Relaxed structures: Cu2ZnHfS4

One point defect at a time was put into Cu2ZnHfS4: Cu-on-Hf antisite; Zn-on-Hf antisite. The perfect cell has 32 atoms. Its lattice was held, and the atoms relaxed.

A neutral Cu-on-Hf antisite in Cu2ZnHfS4 (I-4), 32-atom cell, spin-polarized, relaxed in PBEsol (VASP):
{"group": "I-4", "cell": {"a": 7.543, "c": 21.623}, "sites": [["Cu", "2a", 0, 0, 0], ["Cu", "4e", 0, 0, 0.2509], ["Cu", "4f", 0, 0.5, 0.0064], ["Cu", "8g", 0.2445, 0.2549, 0.1229], ["Hf", "2b", 0, 0, 0.5], ["Hf", "2c", 0, 0.5, 0.25], ["Hf", "2d", 0, 0.5, 0.75], ["S", "8g", 0.002, 0.2415, 0.3156], ["S", "8g", 0.0023, 0.2623, 0.5632], ["S", "8g", 0.0059, 0.7602, 0.8145], ["S", "8g", 0.0091, 0.2464, 0.0592], ["Zn", "8g", 0.2378, 0.7557, 0.1205]]}

A neutral Zn-on-Hf antisite in Cu2ZnHfS4 (I-4), 32-atom cell, spin-polarized, relaxed in PBEsol (VASP):
{"group": "I-4", "cell": {"a": 7.543, "c": 21.623}, "sites": [["Cu", "4e", 0, 0, 0.2497], ["Cu", "4f", 0, 0.5, 0.0036], ["Cu", "8g", 0.2449, 0.745, 0.3756], ["Hf", "2b", 0, 0, 0.5], ["Hf", "2c", 0, 0.5, 0.25], ["Hf", "2d", 0, 0.5, 0.75], ["S", "8g", 0.0022, 0.2399, 0.3145], ["S", "8g", 0.0035, 0.2611, 0.5638], ["S", "8g", 0.0056, 0.7593, 0.8147], ["S", "8g", 0.0078, 0.2523, 0.0616], ["Zn", "2a", 0, 0, 0], ["Zn", "8g", 0.2405, 0.754, 0.1218]]}
